Relaxed structures: AlB3N4

In AlB3N4, every Al atom was replaced by Sc or In. Each began in the structure of AlB3N4, and the atoms and the lattice relaxed within its symmetry.

AlB3N4 (C2/m), unstable to distortion according to a learned potential, relaxed in rev-vdW-DF2 (Quantum ESPRESSO):
{"group": "C2/m", "cell": {"a": 13.58, "b": 2.622, "c": 9.389, "beta": 105.97}, "sites": [["Al", "4i", 0.1242, 0, 0.0892], ["B", "4i", 0.1245, 0.5, 0.8178], ["B", "4i", 0.1271, 0.5, 0.3571], ["B", "4i", 0.1286, 0, 0.5874], ["N", "4i", 0.1166, 0.5, 0.966], ["N", "4i", 0.1267, 0, 0.2822], ["N", "4i", 0.1279, 0.5, 0.5121], ["N", "4i", 0.1293, 0, 0.7424]]}

ScB3N4 (C2/m), unstable to distortion according to a learned potential, relaxed in rev-vdW-DF2 (Quantum ESPRESSO):
{"group": "C2/m", "cell": {"a": 11.396, "b": 2.579, "c": 9.877, "beta": 105.91}, "sites": [["B", "4i", 0.0992, 0.5, 0.4072], ["B", "4i", 0.1558, 0.5, 0.8486], ["B", "4i", 0.1612, 0, 0.6356], ["N", "4i", 0.0816, 0.5, 0.9419], ["N", "4i", 0.0818, 0, 0.334], ["N", "4i", 0.1415, 0.5, 0.5633], ["N", "4i", 0.1988, 0, 0.7947], ["Sc", "4i", 0.0895, 0, 0.125]]}

ScB3N4 (C2/m), held on the lattice of AlB3N4, relaxed in rev-vdW-DF2 (Quantum ESPRESSO):
{"group": "C2/m", "cell": {"a": 13.579, "b": 2.622, "c": 9.389, "beta": 105.96}, "sites": [["B", "4i", 0.1066, 0, 0.6603], ["B", "4i", 0.1206, 0.5, 0.9029], ["B", "4i", 0.1289, 0.5, 0.4377], ["N", "4i", 0.1135, 0.5, 0.59], ["N", "4i", 0.1203, 0, 0.8192], ["N", "4i", 0.1374, 0, 0.372], ["N", "4i", 0.1378, 0.5, 0.0555], ["Sc", "4i", 0.207, 0, 0.1992]]}
